Relaxed structures: LaNbO4

One point defect at a time was put into LaNbO4: O vacancy (4-fold site); Nb interstitial. The perfect cell has 24 atoms. Its lattice was held, and the atoms relaxed.

A neutral O vacancy (4-fold site) in LaNbO4 (C2/c), 24-atom cell, relaxed in PBEsol (Quantum ESPRESSO):
23
Lattice="-0.2701 -5.713 -3.9414 -0.2701 5.713 -3.9414 7.2484 0 0.0466" pbc="T T T"
O 0.461 -0.338 -7.115
Nb 5.893 1.135 -6.835
O 5.583 -2.301 -5.296
O 1.959 3.366 -5.278
O 6.013 0.342 -5.08
La 0.6 -1.495 -4.95
La 4.208 4.195 -4.9
Nb 4.225 -1.121 -4.85
O 2.358 0.37 -4.726
O 2.828 -2.32 -4.582
O 6.458 3.366 -4.557
O 0.286 -3.365 -3.346
O 3.9 2.369 -3.283
O 4.383 -0.3 -3.089
La 2.503 -4.209 -2.97
Nb 2.564 1.121 -2.949
La 6.143 1.505 -2.89
O 0.603 -0.367 -2.723
O 1.169 2.312 -2.6
O 4.743 -3.44 -2.542
O 2.704 0.329 -1.169
Nb 0.865 -1.15 -0.992
O 6.074 0.356 -0.668

A neutral Nb interstitial in LaNbO4 (C2/c), 24-atom cell, spin-polarized, relaxed in PBEsol (Quantum ESPRESSO):
25
Lattice="-0.2701 -5.713 -3.9414 -0.2701 5.713 -3.9414 7.2484 0 0.0466" pbc="T T T"
O 0.602 -0.382 -6.895
O 3.889 -0.382 -6.865
Nb 5.87 1.091 -6.857
O 5.428 -2.348 -5.249
O 5.885 0.33 -5.09
O 2.14 3.405 -5.064
Nb 4.125 -1.05 -4.996
O 2.621 -2.308 -4.754
O 2.346 0.423 -4.76
La 0.343 -1.483 -4.706
O 6.581 3.365 -4.523
O 4.02 2.361 -3.328
O 0.247 -3.396 -3.19
O 4.261 -0.354 -3.156
La 2.516 -4.145 -2.939
Nb 2.516 1.085 -2.939
La 6.14 1.543 -2.915
Nb 2.516 3.757 -2.939
O 4.784 -3.396 -2.688
O 0.77 -0.354 -2.721
O 1.011 2.361 -2.549
La 4.688 -1.483 -1.172
O 2.685 0.423 -1.117
Nb 0.907 -1.05 -0.881
O 6.395 0.33 -0.74
